V4Fe7RhSi4 (P-43m)

This crystal was modelled from MnFe2Si (Fm-3m) by replacing 12.5% of the Fe by Rh in an ordered pattern, then replacing Mn by V.

How was it computed?
The geometry is from PBEsol (our DFT code, 420 eV cutoff) under symmetry constraints. Single-point runs followed with MS-PBEl (VASP). Values from the machine-learned potential MACE-MPA-0 follow a separate relaxation.

Computing times, on virtual CPUs of a shared AMD EPYC server
Method | k-points | One run
PBEsol (our DFT code) | 6×6×6 | 2.1 min on 1 CPU
MS-PBEl (VASP) | 6×6×6 | not given
r2SCAN (our DFT code) | 6×6×6 | 2.2 min on 1 CPU
MACE-MPA-0 | n/a | under 1 s on 1 CPU
PBEsol+DMFT (w2dynamics) | 8×8×8 | not given
One run is the wall time to compute the 16-atom cell from scratch, at fixed geometry with those k-points, plus any analysis of its bands, orbitals and charges, which differs between methods. DMFT's k-points and times are for primitive cells, which can have fewer atoms, and one run covers its bands and all the iterations of its loop.

MS-PBEl is a meta-GGA “made simple”, meant for molecules on metals. Bulk V4Fe7RhSi4 was computed with parallel spins. At its relaxed geometry under PBEsol, the lower of two antiparallel starts ends within 15 meV per magnetic atom, so the true order is left open.

Where are the atoms?
data_V4Fe7RhSi4
_symmetry_space_group_name_H-M 'P-43m'
_symmetry_Int_Tables_number 215
_cell_length_a 5.615
_cell_length_b 5.615
_cell_length_c 5.615
_cell_angle_alpha 90
_cell_angle_beta 90
_cell_angle_gamma 90
loop_
_atom_site_label
_atom_site_fract_x
_atom_site_fract_y
_atom_site_fract_z
Si1 0.2536 0.2536 0.2536
V1 0.2583 0.2583 0.7417
Rh1 0 0 0
Fe1 0 0.5 0.5
Fe2 0.5 0.5 0.5
Fe3 0 0 0.5

What is known of its stability?
At 0 K, r2SCAN in our DFT code finds it unstable, with imaginary vibration at the zone centre (down to 392i cm⁻¹).

What does the calculation predict?
Method | Formation energy (eV/atom) | Spin moment per atom (μB) | Volume per atom (Å³) | Bulk modulus (GPa)
PBEsol | −0.550 | 0.25 | 11.07 | n/a
MACE-MPA-0 | −0.502 | n/a | 11.22 | 298
MS-PBEl | n/a | 0.29 | n/a | n/a

It has no band gap in PBEsol, and the states at the Fermi level are mainly Fe d and V d. The hybrid HSE06 in our DFT code has no result, as its electronic state failed the program's own checks. The hybrid HSE03 in our DFT code has no result, as its electronic state failed the program's own checks. Dynamical mean-field theory (PBEsol+DMFT in w2dynamics; U = 6.6 eV and J = 0.82 eV on Fe d; U = 4.5 eV and J = 0.67 eV on Rh d; U = 4.9 eV and J = 0.64 eV on V d) describes the paramagnet at 600 K. Such results depend on U and J. The paramagnet is a metal whose quasiparticles are damped, so its mass enhancement is rough. It has a mass enhancement of 1.8 and no large unscreened d moment.